Relaxed structures: Mg3ZnO4

One point defect at a time was put into Mg3ZnO4: O vacancy (site 2 of 3); Mg vacancy (site 1 of 2). The perfect cell has 32 atoms. Its lattice was held, and the atoms relaxed.

A neutral O vacancy (site 2 of 3) in Mg3ZnO4 (Pmmm), 32-atom cell, relaxed in PBEsol (VASP):
{"group": "Fmm2", "cell": {"a": 8.448, "b": 11.971, "c": 11.947}, "sites": [["Mg", "8b", 0.25, 0.25, 0.0018], ["Mg", "8b", 0.25, 0.25, 0.2487], ["Mg", "8c", 0, 0.1256, 0.8737], ["Mg", "8c", 0, 0.1299, 0.3715], ["Mg", "8d", 0.2397, 0, 0.0022], ["Mg", "8d", 0.25, 0, 0.2518], ["O", "4a", 0, 0, 0.2587], ["O", "4a", 0, 0, 0.7587], ["O", "4a", 0, 0, 0.9986], ["O", "8c", 0, 0.248, 0.752], ["O", "8c", 0, 0.2492, 0.4971], ["O", "16e", 0.247, 0.1248, 0.1264], ["O", "16e", 0.248, 0.1246, 0.3774], ["Zn", "8c", 0, 0.1069, 0.6102], ["Zn", "8c", 0, 0.1289, 0.1268]]}

A neutral Mg vacancy (site 1 of 2) in Mg3ZnO4 (Pmmm), 32-atom cell, spin-polarized, relaxed in PBEsol (VASP):
{"group": "Fmm2", "cell": {"a": 8.448, "b": 11.971, "c": 11.947}, "sites": [["Mg", "4a", 0, 0, 0.2443], ["Mg", "4a", 0, 0, 0.5], ["Mg", "4a", 0, 0, 0.7541], ["Mg", "8c", 0, 0.2452, 0.0011], ["Mg", "8c", 0, 0.2499, 0.7502], ["Mg", "16e", 0.2441, 0.1223, 0.1218], ["O", "8b", 0.25, 0.25, 0.0024], ["O", "8b", 0.25, 0.25, 0.2532], ["O", "8c", 0, 0.1247, 0.3754], ["O", "8c", 0, 0.1248, 0.6248], ["O", "8c", 0, 0.1316, 0.8687], ["O", "8c", 0, 0.1323, 0.1323], ["O", "8d", 0.2371, 0, 0.4972], ["O", "8d", 0.25, 0, 0.7469], ["Zn", "16e", 0.2441, 0.1222, 0.8775]]}
